Rb2SrSn2Te4 (C2/m)

This crystal was derived from Cs2SrSn2S4 (C2/m) by replacing Cs by Rb, then replacing S by Te.

Method
HSE06: hybrid DFT (VASP), gave the structure
r2SCAN: meta-GGA DFT (VASP), relaxed for itself
MACE-MPA-0: machine-learned potential, relaxed for itself
LAK: meta-GGA DFT (VASP), at the HSE06 geometry

Computing times, on virtual CPUs of a shared AMD EPYC server
Method | k-points | One run
HSE06 (VASP) | 4×2×4 | 23 min on 16 CPUs
r2SCAN (VASP) | 6×4×6 | 3.5 min on 4 CPUs
LAK (VASP) | 6×4×6 | 16 min on 2 CPUs
MACE-MPA-0 | n/a | under 1 s on 1 CPU
One run is the wall time to compute the 9-atom cell from scratch, at fixed geometry with those k-points, plus any analysis of its bands, orbitals and charges, which differs between methods. Semilocal runs correct the energies, forces and stresses of HSE06 (VASP) for a coarse k-mesh, and a single run's time leaves them out.

Spin-orbit coupling is left out of the properties listed below, though the crystal holds Te. The HSE06 k-mesh is coarse, which can put its gap about 0.05 eV off.

Structure
data_Rb2SrSn2Te4
_symmetry_space_group_name_H-M 'C2/m'
_symmetry_Int_Tables_number 12
_cell_length_a 18.941
_cell_length_b 4.494
_cell_length_c 9.425
_cell_angle_alpha 90
_cell_angle_beta 117.81
_cell_angle_gamma 90
loop_
_atom_site_label
_atom_site_fract_x
_atom_site_fract_y
_atom_site_fract_z
Te1 0.1934 0 0.2524
Te2 0.4562 0 0.2119
Sr1 0 0 0
Sn1 0.7009 0 0.0499
Rb1 0.1174 0 0.5479

Stability
At 0 K, MACE-MPA-0 finds almost no stiffness against one strain.

Properties
Property | HSE06 | r2SCAN | MACE-MPA-0 | LAK
Band gap (eV) | 1.04 | 0.87 | n/a | 0.83
Formation energy (eV/atom) | −0.972 | −1.036 | −0.914 | n/a
Volume per atom (Å³) | 39.42 | 39.18 | 40.24 | n/a
Harmonic-mean electron mass (m_e) | n/a | 0.260 | n/a | 0.262
Harmonic-mean hole mass (m_e) | n/a | 0.65 | n/a | n/a